Relaxed structures: HfTiGe2O8

In HfTiGe2O8, one O atom in 24 (site 4 of 8) was replaced by N or F. All runs used one cell of 36 atoms, in which the atoms and the lattice relaxed.

HfTiGe2O8 (Cm), relaxed in HSE06:
{"group": "Cm", "cell": {"a": 10.464, "b": 3.765, "c": 7.51, "beta": 110.92}, "sites": [["Ge", "2a", 0.2645, 0.5, 0.134], ["Ge", "2a", 0.4876, 0.5, 0.4969], ["Hf", "2a", 0.0103, 0, 0.9989], ["O", "2a", 0.033, 0.5, 0.5183], ["O", "2a", 0.0748, 0.5, 0.0348], ["O", "2a", 0.1821, 0, 0.5946], ["O", "2a", 0.229, 0, 0.1113], ["O", "2a", 0.2922, 0.5, 0.3965], ["O", "2a", 0.2922, 0.5, 0.8948], ["O", "2a", 0.4448, 0.5, 0.7133], ["O", "2a", 0.4541, 0.5, 0.2351], ["Ti", "2a", 0.2354, 0.5, 0.6214]]}

HfTiGe2O8 (Cm), relaxed in PBEsol:
{"group": "Cm", "cell": {"a": 10.516, "b": 3.766, "c": 7.534, "beta": 110.85}, "sites": [["Ge", "2a", 0.2646, 0.5, 0.1339], ["Ge", "2a", 0.4876, 0.5, 0.4968], ["Hf", "2a", 0.0098, 0, 0.9983], ["O", "2a", 0.0337, 0.5, 0.5187], ["O", "2a", 0.0743, 0.5, 0.0335], ["O", "2a", 0.1823, 0, 0.5954], ["O", "2a", 0.2272, 0, 0.1104], ["O", "2a", 0.2924, 0.5, 0.3971], ["O", "2a", 0.293, 0.5, 0.8952], ["O", "2a", 0.4443, 0.5, 0.7141], ["O", "2a", 0.4546, 0.5, 0.234], ["Ti", "2a", 0.2363, 0.5, 0.6225]]}

HfTiGe2O8 (Cm), relaxed in r2SCAN:
{"group": "Cm", "cell": {"a": 10.47, "b": 3.77, "c": 7.526, "beta": 110.95}, "sites": [["Ge", "2a", 0.2648, 0.5, 0.1338], ["Ge", "2a", 0.4872, 0.5, 0.4967], ["Hf", "2a", 0.0105, 0, 0.999], ["O", "2a", 0.0317, 0.5, 0.5177], ["O", "2a", 0.0746, 0.5, 0.0342], ["O", "2a", 0.1819, 0, 0.5947], ["O", "2a", 0.2294, 0, 0.1117], ["O", "2a", 0.2916, 0.5, 0.3958], ["O", "2a", 0.2923, 0.5, 0.8957], ["O", "2a", 0.4455, 0.5, 0.7139], ["O", "2a", 0.4551, 0.5, 0.2354], ["Ti", "2a", 0.2354, 0.5, 0.6215]]}

HfTiGe2O8 (Cm), relaxed in r2SCAN+rVV10:
{"group": "Cm", "cell": {"a": 10.435, "b": 3.763, "c": 7.515, "beta": 110.96}, "sites": [["Ge", "2a", 0.2649, 0.5, 0.1339], ["Ge", "2a", 0.4871, 0.5, 0.4966], ["Hf", "2a", 0.0104, 0, 0.9989], ["O", "2a", 0.0311, 0.5, 0.5175], ["O", "2a", 0.0744, 0.5, 0.034], ["O", "2a", 0.1823, 0, 0.5951], ["O", "2a", 0.23, 0, 0.1119], ["O", "2a", 0.291, 0.5, 0.3954], ["O", "2a", 0.2919, 0.5, 0.8957], ["O", "2a", 0.4457, 0.5, 0.7138], ["O", "2a", 0.4557, 0.5, 0.2358], ["Ti", "2a", 0.2354, 0.5, 0.6214]]}

N substituting for O (site 4 of 8) in HfTiGe2O8 (Cm), 1 in 24, spin-polarized, relaxed in HSE06:
36
Lattice="2.7528 0 -7.0346 5.2287 -5.6521 0.0372 -5.2287 -5.6521 -0.0372" pbc="T T T"
Hf 2.643 -7.534 -7.023
Hf 7.851 -5.652 -6.994
Hf 2.643 -3.77 -7.023
O 4.637 -7.543 -6.28
O -0.596 -5.652 -6.344
O 4.637 -3.761 -6.28
O -2.671 -5.652 -5.061
O 2.548 -7.569 -5.012
O 2.548 -3.735 -5.012
Ti 4.476 -7.535 -4.361
Ti -0.697 -5.652 -4.446
Ti 4.476 -3.769 -4.361
O -0.267 -7.53 -4.198
O 4.965 -5.652 -4.174
O -0.267 -3.774 -4.198
O 1.12 -5.652 -3.683
O 1.077 -9.415 -3.644
O 1.077 -1.89 -3.644
Ge 1.506 -7.539 -3.492
Ge -3.728 -5.652 -3.528
Ge 1.506 -3.765 -3.492
O 3.264 -7.534 -2.774
N -1.923 -5.652 -2.777
O 3.264 -3.771 -2.774
O 1.119 -7.518 -1.652
O -4.145 -5.652 -1.676
O 1.119 -3.786 -1.652
Ge 2.828 -7.534 -0.931
Ge -2.414 -5.652 -0.936
Ge 2.828 -3.77 -0.931
O -2.09 -7.543 -0.819
O 3.125 -5.652 -0.763
O -2.09 -3.761 -0.819
O -0.696 -9.416 -0.247
O -0.696 -1.888 -0.247
O -0.715 -5.652 -0.138

N substituting for O (site 4 of 8) in HfTiGe2O8 (Cm), 1 in 24, spin-polarized, relaxed in PBEsol:
36
Lattice="2.7547 0 -7.0515 5.2519 -5.6556 0.045 -5.2519 -5.6556 -0.045" pbc="T T T"
Hf 2.646 -7.538 -7.036
Hf 7.881 -5.656 -6.999
Hf 2.646 -3.773 -7.036
O -0.615 -5.656 -6.369
O 4.641 -7.553 -6.296
O 4.641 -3.758 -6.296
O -2.68 -5.656 -5.084
O 2.557 -7.572 -5.029
O 2.557 -3.739 -5.029
Ti -0.72 -5.656 -4.458
Ti 4.486 -7.537 -4.373
Ti 4.486 -3.774 -4.373
O -0.28 -7.535 -4.212
O 4.989 -5.656 -4.187
O -0.28 -3.776 -4.212
O 1.071 -9.417 -3.655
O 1.111 -5.656 -3.693
O 1.071 -1.894 -3.655
Ge 1.506 -7.541 -3.499
Ge -3.74 -5.656 -3.538
Ge 1.506 -3.77 -3.499
O 3.277 -7.531 -2.783
N -1.934 -5.656 -2.792
O 3.277 -3.781 -2.783
O -4.179 -5.656 -1.682
O 1.114 -7.52 -1.646
O 1.114 -3.791 -1.646
Ge -2.427 -5.656 -0.952
Ge 2.838 -7.535 -0.929
Ge 2.838 -3.776 -0.929
O -2.084 -7.549 -0.831
O 3.152 -5.656 -0.751
O -2.084 -3.762 -0.831
O -0.699 -9.421 -0.234
O -0.699 -1.89 -0.234
O -0.719 -5.656 -0.13

N substituting for O (site 4 of 8) in HfTiGe2O8 (Cm), 1 in 24, spin-polarized, relaxed in r2SCAN:
36
Lattice="2.7561 0 -7.0474 5.2304 -5.6598 0.0355 -5.2304 -5.6598 -0.0355" pbc="T T T"
Hf 2.644 -7.544 -7.036
Hf 7.854 -5.66 -7.01
Hf 2.644 -3.775 -7.036
O -0.595 -5.66 -6.361
O 4.642 -7.556 -6.299
O 4.642 -3.764 -6.299
O -2.679 -5.66 -5.073
O 2.544 -7.581 -5.025
O 2.544 -3.738 -5.025
Ti -0.698 -5.66 -4.451
Ti 4.48 -7.544 -4.369
Ti 4.48 -3.775 -4.369
O -0.265 -7.54 -4.204
O 4.973 -5.66 -4.185
O -0.265 -3.78 -4.204
O 1.135 -5.66 -3.688
O 1.091 -9.426 -3.644
O 1.091 -1.893 -3.644
Ge 1.511 -7.548 -3.497
Ge -3.72 -5.66 -3.529
Ge 1.511 -3.771 -3.497
O 3.272 -7.541 -2.775
N -1.915 -5.66 -2.775
O 3.272 -3.779 -2.775
O 1.111 -7.526 -1.657
O -4.157 -5.66 -1.682
O 1.111 -3.794 -1.657
Ge 2.825 -7.543 -0.932
Ge -2.418 -5.66 -0.94
Ge 2.825 -3.776 -0.932
O -2.094 -7.553 -0.826
O 3.121 -5.66 -0.766
O -2.094 -3.767 -0.826
O -0.696 -9.428 -0.243
O -0.696 -1.891 -0.243
O -0.717 -5.66 -0.13

N substituting for O (site 4 of 8) in HfTiGe2O8 (Cm), 1 in 24, spin-polarized, relaxed in r2SCAN+rVV10:
36
Lattice="2.7497 0 -7.0373 5.2122 -5.649 0.0331 -5.2122 -5.649 -0.0331" pbc="T T T"
Hf 2.638 -7.53 -7.026
Hf 7.83 -5.649 -7.001
Hf 2.638 -3.768 -7.026
O -0.588 -5.649 -6.35
O 4.633 -7.542 -6.291
O 4.633 -3.756 -6.291
O -2.67 -5.649 -5.063
O 2.536 -7.571 -5.018
O 2.536 -3.727 -5.018
Ti 4.467 -7.529 -4.364
Ti -0.694 -5.649 -4.443
Ti 4.467 -3.769 -4.364
O -0.265 -7.526 -4.199
O 4.956 -5.649 -4.184
O -0.265 -3.772 -4.199
O 1.14 -5.649 -3.684
O 1.094 -9.409 -3.635
O 1.094 -1.889 -3.635
Ge 1.508 -7.534 -3.492
Ge -3.704 -5.649 -3.52
Ge 1.508 -3.764 -3.492
O 3.267 -7.525 -2.77
N -1.899 -5.649 -2.766
O 3.267 -3.773 -2.77
O 1.101 -7.508 -1.658
O -4.147 -5.649 -1.68
O 1.101 -3.79 -1.658
Ge 2.814 -7.528 -0.933
Ge -2.411 -5.649 -0.937
Ge 2.814 -3.77 -0.933
O -2.092 -7.539 -0.828
O 3.105 -5.649 -0.768
O -2.092 -3.76 -0.828
O -0.692 -9.41 -0.241
O -0.692 -1.888 -0.241
O -0.717 -5.649 -0.118

F substituting for O (site 4 of 8) in HfTiGe2O8 (Cm), 1 in 24, spin-polarized, relaxed in HSE06:
36
Lattice="2.7362 0 -6.9515 5.3005 -5.6702 0.0774 -5.3005 -5.6702 -0.0774" pbc="T T T"
Hf 7.905 -5.67 -6.818
O -0.71 -5.67 -6.325
O 4.632 -7.578 -6.22
O 4.632 -3.762 -6.22
O 2.535 -7.68 -4.96
O 2.535 -3.66 -4.96
O -2.818 -5.67 -4.94
Ti -0.678 -5.67 -4.409
Ti 4.467 -7.618 -4.285
Ti 4.467 -3.722 -4.285
O -0.269 -7.62 -4.134
O 4.858 -5.67 -4.122
O -0.269 -3.72 -4.134
O 1.161 -5.67 -3.675
O 0.999 -9.489 -3.599
O 0.999 -1.851 -3.599
Ge 1.486 -7.561 -3.463
Ge 6.553 -5.67 -3.464
Ge 1.486 -3.779 -3.463
O 3.257 -7.583 -2.728
O 3.257 -3.757 -2.728
F -1.64 -5.67 -2.614
O -4.043 -5.67 -1.772
O 1.136 -7.542 -1.631
O 1.136 -3.799 -1.631
Ge 2.861 -7.555 -0.899
Ge -2.427 -5.67 -0.889
Ge 2.861 -3.786 -0.899
O -2.092 -7.546 -0.82
O -2.092 -3.795 -0.82
O 3.199 -5.67 -0.724
O -0.696 -9.463 -0.292
O -0.696 -1.877 -0.292
O -0.735 -5.67 -0.105
Hf -0.115 -7.569 -0.006
Hf -0.115 -3.771 -0.006

F substituting for O (site 4 of 8) in HfTiGe2O8 (Cm), 1 in 24, spin-polarized, relaxed in PBEsol:
36
Lattice="2.7572 0 -6.9721 5.3296 -5.6619 0.073 -5.3296 -5.6619 -0.073" pbc="T T T"
Hf 7.962 -5.662 -6.838
O -0.705 -5.662 -6.297
O 4.66 -7.576 -6.249
O 4.66 -3.748 -6.249
O 2.552 -7.666 -4.99
O 2.552 -3.658 -4.99
O -2.797 -5.662 -4.938
Ti -0.701 -5.662 -4.397
Ti 4.481 -7.605 -4.306
Ti 4.481 -3.719 -4.306
O -0.254 -7.554 -4.17
O -0.254 -3.77 -4.17
O 4.896 -5.662 -4.146
O 1.133 -5.662 -3.713
O 0.996 -9.464 -3.607
O 0.996 -1.86 -3.607
Ge 1.501 -7.562 -3.479
Ge 6.591 -5.662 -3.47
Ge 1.501 -3.761 -3.479
O 3.28 -7.58 -2.74
F -1.678 -5.662 -2.658
O 3.28 -3.744 -2.74
O -4.078 -5.662 -1.738
O 1.136 -7.515 -1.634
O 1.136 -3.809 -1.634
Ge 2.874 -7.544 -0.901
Ge -2.441 -5.662 -0.865
Ge 2.874 -3.78 -0.901
O -2.088 -7.528 -0.817
O -2.088 -3.796 -0.817
O 3.242 -5.662 -0.718
O -0.694 -9.45 -0.287
O -0.694 -1.874 -0.287
O -0.729 -5.662 -0.107
Hf -0.104 -7.559 -0.004
Hf -0.104 -3.765 -0.004

F substituting for O (site 4 of 8) in HfTiGe2O8 (Cm), 1 in 24, spin-polarized, relaxed in r2SCAN:
36
Lattice="2.7472 0 -6.9659 5.3062 -5.6669 0.0714 -5.3062 -5.6669 -0.0714" pbc="T T T"
Hf 7.922 -5.667 -6.836
O -0.699 -5.667 -6.313
O 4.648 -7.577 -6.246
O 4.648 -3.756 -6.246
O 2.536 -7.677 -4.979
O 2.536 -3.657 -4.979
O -2.807 -5.667 -4.937
Ti -0.686 -5.667 -4.404
Ti 4.47 -7.615 -4.297
Ti 4.47 -3.719 -4.297
O -0.251 -7.584 -4.155
O -0.251 -3.75 -4.155
O 4.873 -5.667 -4.136
O 1.162 -5.667 -3.694
O 1.014 -9.478 -3.596
O 1.014 -1.856 -3.596
Ge 1.496 -7.563 -3.472
Ge 6.565 -5.667 -3.469
Ge 1.496 -3.771 -3.472
O 3.267 -7.586 -2.731
O 3.267 -3.748 -2.731
F -1.646 -5.667 -2.625
O -4.056 -5.667 -1.754
O 1.129 -7.527 -1.641
O 1.129 -3.807 -1.641
Ge 2.86 -7.551 -0.903
Ge -2.431 -5.667 -0.878
Ge 2.86 -3.783 -0.903
O -2.097 -7.536 -0.823
O -2.097 -3.797 -0.823
O 3.206 -5.667 -0.732
O -0.695 -9.458 -0.292
O -0.695 -1.876 -0.292
O -0.734 -5.667 -0.1
Hf -0.111 -7.565 -0.007
Hf -0.111 -3.769 -0.007

F substituting for O (site 4 of 8) in HfTiGe2O8 (Cm), 1 in 24, spin-polarized, relaxed in r2SCAN+rVV10:
36
Lattice="2.7407 0 -6.9573 5.2871 -5.6548 0.0687 -5.2871 -5.6548 -0.0687" pbc="T T T"
Hf 7.897 -5.655 -6.83
O -0.69 -5.655 -6.302
O 4.64 -7.562 -6.24
O 4.64 -3.748 -6.24
O 2.528 -7.667 -4.973
O 2.528 -3.643 -4.973
O -2.792 -5.655 -4.927
Ti -0.684 -5.655 -4.398
Ti 4.456 -7.598 -4.293
Ti 4.456 -3.712 -4.293
O -0.252 -7.566 -4.15
O 4.855 -5.655 -4.136
O -0.252 -3.743 -4.15
O 1.167 -5.655 -3.691
O 1.018 -9.457 -3.586
O 1.018 -1.853 -3.586
Ge 1.493 -7.547 -3.467
Ge 6.545 -5.655 -3.463
Ge 1.493 -3.763 -3.467
O 3.261 -7.568 -2.727
O 3.261 -3.742 -2.727
F -1.641 -5.655 -2.618
O -4.049 -5.655 -1.747
O 1.121 -7.506 -1.642
O 1.121 -3.804 -1.642
Ge 2.849 -7.534 -0.905
Ge -2.423 -5.655 -0.877
Ge 2.849 -3.775 -0.905
O -2.094 -7.521 -0.825
O -2.094 -3.789 -0.825
O 3.189 -5.655 -0.734
O -0.689 -9.437 -0.294
O -0.689 -1.872 -0.294
O -0.733 -5.655 -0.092
Hf -0.109 -7.548 -0.007
Hf -0.109 -3.761 -0.007
